Relaxed structures: RhPdGa

Films of RhPdGa were cut with (100) or (110) faces. Each has the bulk's composition, and bare surfaces. The in-plane lattice was held at the bulk's, and all atoms relaxed.

The (100) surface of RhPdGa (I4mm), 11.6 Å film, relaxed in r2SCAN:
24
Lattice="2.9105 0 0 0 10.0025 0 0 0 23.1367" pbc="T T F"
Ga 1.455 1.352 6.528
Pd 1.455 8.101 6.582
Rh 1.455 5.008 6.652
Pd 0 3.016 7.817
Ga 0 6.545 7.882
Rh 0 9.986 7.954
Ga 1.455 1.476 9.407
Rh 1.455 4.995 9.365
Pd 1.455 8.052 9.461
Pd 0 3.053 10.81
Ga 0 6.446 10.825
Rh 0 0.006 10.86
Ga 1.455 1.444 12.312
Rh 1.455 5.007 12.276
Pd 1.455 8.054 12.327
Pd 0 3.051 13.676
Ga 0 6.478 13.729
Rh 0 9.996 13.772
Rh 1.455 4.985 15.183
Ga 1.455 1.544 15.255
Pd 1.455 8.017 15.32
Rh 0 0.007 16.485
Pd 0 3.1 16.554
Ga 0 6.353 16.608

The (100) surface of RhPdGa (I4mm), 11.6 Å film, relaxed in PBEsol:
24
Lattice="2.896 0 0 0 9.9456 0 0 0 23.1367" pbc="T T F"
Ga 1.448 1.264 6.517
Pd 1.448 8.12 6.611
Rh 1.448 4.977 6.661
Pd 0 2.982 7.778
Ga 0 6.529 7.877
Rh 0 9.924 8.033
Rh 1.448 4.932 9.344
Ga 1.448 1.53 9.418
Pd 1.448 7.996 9.475
Rh 0 0.009 10.849
Pd 0 3.058 10.835
Ga 0 6.384 10.814
Ga 1.448 1.411 12.323
Rh 1.448 4.981 12.288
Pd 1.448 8.031 12.302
Pd 0 3.023 13.662
Ga 0 6.502 13.719
Rh 0 9.905 13.792
Rh 1.448 4.952 15.103
Ga 1.448 1.556 15.26
Pd 1.448 7.955 15.359
Rh 0 0.004 16.476
Pd 0 3.147 16.526
Ga 0 6.237 16.619

The (110) surface of RhPdGa (I4mm), 12.3 Å film, relaxed in r2SCAN:
18
Lattice="4.1161 0 0 -2.0581 5.0013 0 0 0 23.2397" pbc="T T F"
Ga 2.058 3.569 6.315
Pd 0 1.975 6.559
Rh 0 4.994 6.595
Pd 2.058 1.951 8.541
Ga 0 3.518 8.532
Rh 2.058 4.995 8.525
Pd 0 1.943 10.597
Ga 2.058 3.548 10.605
Rh 0 4.999 10.575
Pd 2.058 1.943 12.643
Ga 0 3.548 12.634
Rh 2.058 4.999 12.665
Pd 0 1.951 14.699
Ga 2.058 3.518 14.708
Rh 0 4.995 14.715
Rh 2.058 4.994 16.644
Pd 2.058 1.975 16.68
Ga 0 3.569 16.925

The (110) surface of RhPdGa (I4mm), 12.3 Å film, relaxed in PBEsol:
18
Lattice="4.0956 0 0 -2.0478 4.9728 0 0 0 23.2397" pbc="T T F"
Ga 2.048 3.541 6.323
Rh 2.048 0.008 6.627
Pd 0 1.953 6.59
Rh 0 0.008 8.534
Pd 2.048 1.936 8.555
Ga 0 3.493 8.551
Rh 2.048 0.01 10.581
Pd 0 1.924 10.6
Ga 2.048 3.523 10.608
Pd 2.048 1.924 12.64
Ga 0 3.523 12.631
Rh 0 0.01 12.658
Rh 2.048 0.008 14.705
Pd 0 1.936 14.685
Ga 2.048 3.493 14.689
Rh 0 0.008 16.613
Pd 2.048 1.953 16.65
Ga 0 3.541 16.917
